Relaxed structures: ZrNbP

Biaxial strain was applied to ZrNbP in the (001) plane. Positive strain is tensile. The atoms and the rest of the lattice relaxed, so that the only stress is the imposed one.

ZrNbP (Pnma), -2.4% biaxial strain in the (001) plane, relaxed in PBEsol (GPAW):
{"group": "Pnma", "cell": {"a": 6.665, "b": 3.455, "c": 8.368}, "sites": [["Nb", "4c", 0.1392, 0.25, 0.0604], ["P", "4c", 0.2396, 0.75, 0.8579], ["Zr", "4c", 0.036, 0.25, 0.6695]]}

ZrNbP (Pnma), -1.2% biaxial strain in the (001) plane, relaxed in PBEsol (GPAW):
{"group": "Pnma", "cell": {"a": 6.747, "b": 3.498, "c": 8.303}, "sites": [["Nb", "4c", 0.1387, 0.25, 0.0603], ["P", "4c", 0.2397, 0.75, 0.858], ["Zr", "4c", 0.0358, 0.25, 0.6693]]}

ZrNbP (Pnma), +1.2% biaxial strain in the (001) plane, relaxed in PBEsol (GPAW):
{"group": "Pnma", "cell": {"a": 6.911, "b": 3.583, "c": 8.182}, "sites": [["Nb", "4c", 0.1375, 0.25, 0.0597], ["P", "4c", 0.2398, 0.75, 0.8582], ["Zr", "4c", 0.0358, 0.25, 0.669]]}

ZrNbP (Pnma), +2.4% biaxial strain in the (001) plane, relaxed in PBEsol (GPAW):
{"group": "Pnma", "cell": {"a": 6.993, "b": 3.625, "c": 8.123}, "sites": [["Nb", "4c", 0.1368, 0.25, 0.0593], ["P", "4c", 0.2399, 0.75, 0.8583], ["Zr", "4c", 0.036, 0.25, 0.6688]]}

ZrNbP (Pnma), +2.4% biaxial strain in the (001) plane, other dimensions held, relaxed in PBEsol (GPAW):
{"group": "Pnma", "cell": {"a": 6.993, "b": 3.625, "c": 8.241}, "sites": [["Nb", "4c", 0.1374, 0.25, 0.0592], ["P", "4c", 0.2389, 0.75, 0.8578], ["Zr", "4c", 0.0352, 0.25, 0.6692]]}
